Relaxed structures: Cu2CdGeSe4

In Cu2CdGeSe4, one Ge atom in 4 was replaced by Al, Ga or Sb. All runs used one cell of 32 atoms, in which the atoms and the lattice relaxed.

Al substituting for Ge in Cu2CdGeSe4 (I-42m), 1 in 4, relaxed in r2SCAN:
{"group": "I-4m2", "cell": {"a": 8.131, "c": 22.308}, "sites": [["Al", "2b", 0, 0, 0.5], ["Cd", "4e", 0, 0, 0.2521], ["Cd", "4f", 0, 0.5, 0.5024], ["Cu", "16j", 0.2485, 0.251, 0.8755], ["Ge", "2a", 0, 0, 0], ["Ge", "2c", 0, 0.5, 0.25], ["Ge", "2d", 0, 0.5, 0.75], ["Se", "8i", 0, 0.2305, 0.5669], ["Se", "8i", 0, 0.2315, 0.0674], ["Se", "8i", 0, 0.2668, 0.8165], ["Se", "8i", 0, 0.2706, 0.3186]]}

Al substituting for Ge in Cu2CdGeSe4 (I-42m), 1 in 4, relaxed in PBEsol:
{"group": "I-4m2", "cell": {"a": 8.065, "c": 22.197}, "sites": [["Al", "2b", 0, 0, 0.5], ["Cd", "4e", 0, 0, 0.2521], ["Cd", "4f", 0, 0.5, 0.5019], ["Cu", "16j", 0.2484, 0.251, 0.8754], ["Ge", "2a", 0, 0, 0], ["Ge", "2c", 0, 0.5, 0.25], ["Ge", "2d", 0, 0.5, 0.75], ["Se", "8i", 0, 0.2323, 0.5676], ["Se", "8i", 0, 0.2336, 0.0683], ["Se", "8i", 0, 0.2646, 0.8173], ["Se", "8i", 0, 0.2685, 0.3195]]}

Ga substituting for Ge in Cu2CdGeSe4 (I-42m), 1 in 4, relaxed in r2SCAN:
{"group": "I-4m2", "cell": {"a": 8.133, "c": 22.322}, "sites": [["Cd", "4e", 0, 0, 0.2524], ["Cd", "4f", 0, 0.5, 0.5024], ["Cu", "16j", 0.2483, 0.251, 0.8754], ["Ga", "2b", 0, 0, 0.5], ["Ge", "2a", 0, 0, 0], ["Ge", "2c", 0, 0.5, 0.25], ["Ge", "2d", 0, 0.5, 0.75], ["Se", "8i", 0, 0.2316, 0.0673], ["Se", "8i", 0, 0.2319, 0.5677], ["Se", "8i", 0, 0.2666, 0.8164], ["Se", "8i", 0, 0.2708, 0.3186]]}

Ga substituting for Ge in Cu2CdGeSe4 (I-42m), 1 in 4, relaxed in PBEsol:
{"group": "I-4m2", "cell": {"a": 8.067, "c": 22.206}, "sites": [["Cd", "4e", 0, 0, 0.2523], ["Cd", "4f", 0, 0.5, 0.5021], ["Cu", "16j", 0.2482, 0.2509, 0.8753], ["Ga", "2b", 0, 0, 0.5], ["Ge", "2a", 0, 0, 0], ["Ge", "2c", 0, 0.5, 0.25], ["Ge", "2d", 0, 0.5, 0.75], ["Se", "8i", 0, 0.2334, 0.5683], ["Se", "8i", 0, 0.2337, 0.0682], ["Se", "8i", 0, 0.2644, 0.8172], ["Se", "8i", 0, 0.2687, 0.3196]]}

Sb substituting for Ge in Cu2CdGeSe4 (I-42m), 1 in 4, relaxed in r2SCAN:
{"group": "I-4m2", "cell": {"a": 8.203, "c": 22.478}, "sites": [["Cd", "4e", 0, 0, 0.2553], ["Cd", "4f", 0, 0.5, 0.5004], ["Cu", "16j", 0.245, 0.2452, 0.1273], ["Ge", "2a", 0, 0, 0], ["Ge", "2c", 0, 0.5, 0.25], ["Ge", "2d", 0, 0.5, 0.75], ["Sb", "2b", 0, 0, 0.5], ["Se", "8i", 0, 0.2311, 0.0672], ["Se", "8i", 0, 0.2505, 0.5753], ["Se", "8i", 0, 0.2634, 0.8139], ["Se", "8i", 0, 0.2736, 0.3186]]}

Sb substituting for Ge in Cu2CdGeSe4 (I-42m), 1 in 4, relaxed in PBEsol:
{"group": "I-4m2", "cell": {"a": 8.144, "c": 22.307}, "sites": [["Cd", "4e", 0, 0, 0.2547], ["Cd", "4f", 0, 0.5, 0.0001], ["Cu", "16j", 0.2451, 0.2459, 0.1272], ["Ge", "2a", 0, 0, 0], ["Ge", "2c", 0, 0.5, 0.25], ["Ge", "2d", 0, 0.5, 0.75], ["Sb", "2b", 0, 0, 0.5], ["Se", "8i", 0, 0.2331, 0.0682], ["Se", "8i", 0, 0.2519, 0.5756], ["Se", "8i", 0, 0.2619, 0.8151], ["Se", "8i", 0, 0.271, 0.3194]]}
